MoMnFeAl (P4mm)

The starting structure is a calculated one from the Alexandria database (agm002040163).

Method
We optimised the atoms and lattice with plane-wave r2SCAN in our DFT code, keeping the symmetry. For comparison we relaxed it with the hybrid HSE06 (our DFT code) and PBEsol (our DFT code).

Computing times, on virtual CPUs of a shared Intel Xeon server
Method | k-points | One run
r2SCAN (our DFT code) | 13×13×7 | 3.3 min on 1 CPU
r2SCAN (VASP) | 13×13×7 | not given
PBEsol (our DFT code) | 13×13×7 | 84 s on 1 CPU
LAK (VASP) | 13×13×7 | not given
MS1 (VASP) | 13×13×7 | not given
HSE06 (our DFT code) | 11×11×6 | 3 min on 4 CPUs
HSEsol (our DFT code) | 11×11×6 | 2.6 min on 4 CPUs
One run is the wall time to compute the 4-atom cell from scratch, at fixed geometry with those k-points, plus any analysis of its bands, orbitals and charges, which differs between methods.

The properties listed below are for a state with no moment on Fe or Mn. The formation energy's elemental references include antiferromagnetic fcc Mn. HSE06 tends to make a metal's bands too wide and its moments too large, so a GGA is often nearer to measurement. The density of states is a broadened average over interpolated bands, and can be 20% or more from the value at the Fermi level itself.

Structure
data_MoMnFeAl
_symmetry_space_group_name_H-M 'P4mm'
_symmetry_Int_Tables_number 99
_cell_length_a 2.933
_cell_length_b 2.933
_cell_length_c 5.777
_cell_angle_alpha 90
_cell_angle_beta 90
_cell_angle_gamma 90
loop_
_atom_site_label
_atom_site_fract_x
_atom_site_fract_y
_atom_site_fract_z
Al1 0 0 0.4948
Mn1 0.5 0.5 0.2346
Fe1 0.5 0.5 0.744
Mo1 0 0 0.999

Stability
At 0 K, r2SCAN finds no imaginary vibration at the zone centre. In r2SCAN it is unstable against its elements.

Properties
Property | Method and value
Formation energy (eV/atom) | r2SCAN gives 0.026, HSE06 gives 0.512, PBEsol gives −0.200
Volume per atom (Å³) | r2SCAN gives 12.43, HSE06 gives 12.31, PBEsol gives 12.26
Bulk modulus (GPa) | HSE06 gives 235
Density of states at E_F (states/eV per atom) | r2SCAN gives 0.40, HSE06 gives 0.20, PBEsol gives 0.45
Shear modulus (GPa) | HSE06 gives 158

It has no band gap in r2SCAN, and the states at the Fermi level are mainly Fe d, Mo d and Mn d. It has none in HSE06 or HSEsol either. The machine-learned potential MACE-MPA-0 disagrees on the shear modulus, giving 95 GPa.